Crystal record: SrCa3Au2Zn6 (Pm)

SrCa3Au2Zn6 was built from Ca2AuZn3 (Cm) by replacing 25% of the Ca by Sr in an ordered pattern.

The geometry is from r2SCAN (VASP, 450 eV cutoff) under symmetry constraints. Values from PBEsol (Quantum ESPRESSO) and the machine-learned potential PET-OMat-S follow a separate relaxation.

Computing times, on virtual CPUs of a shared Intel Xeon server
Method | k-points | One run
r2SCAN (VASP) | 8×5×5 | not given
PBEsol (Quantum ESPRESSO) | 8×5×5 | 5 min on 16 CPUs
PET-OMat-S | n/a | under 1 s on 1 CPU
One run is the wall time to compute the 12-atom cell from scratch, at fixed geometry with those k-points, plus any analysis of its bands, orbitals and charges, which differs between methods.

The density of states is a broadened average over interpolated bands, and can be 20% or more from the value at the Fermi level itself.

Formation energy (eV/atom): r2SCAN gives −0.458, PBEsol gives −0.415, PET-OMat-S gives −0.451
Volume per atom (Å³): r2SCAN gives 21.61, PBEsol gives 20.83, PET-OMat-S gives 22.40
Bulk modulus (GPa): PET-OMat-S gives 44
Density of states within 0.4 eV of E_F (states/eV per atom): r2SCAN gives 0.53, PBEsol gives 0.56

It has no band gap in r2SCAN.

At 0 K, PET-OMat-S finds no imaginary vibration in a supercell of 24 atoms. Its r2SCAN energy of mixing from Ca2AuZn3 and Sr2AuZn3 in the Cm structure is +8 meV/atom.

data_SrCa3Au2Zn6
_symmetry_space_group_name_H-M 'Pm'
_symmetry_Int_Tables_number 6
_cell_length_a 7.435
_cell_length_b 4.571
_cell_length_c 7.631
_cell_angle_alpha 90
_cell_angle_beta 90.71
_cell_angle_gamma 90
loop_
_atom_site_label
_atom_site_fract_x
_atom_site_fract_y
_atom_site_fract_z
Sr1 0.9996 0 0.9924
Ca1 0.5001 0.5 0.497
Ca2 0.4959 0 0.0995
Ca3 0.9957 0.5 0.5902
Zn1 0.186 0 0.3843
Zn2 0.6783 0.5 0.88
Zn3 0.3146 0 0.7027
Zn4 0.8043 0.5 0.2126
Zn5 0.6742 0 0.7156
Zn6 0.1933 0.5 0.2192
Au1 0.7941 0 0.3899
Au2 0.3057 0.5 0.8824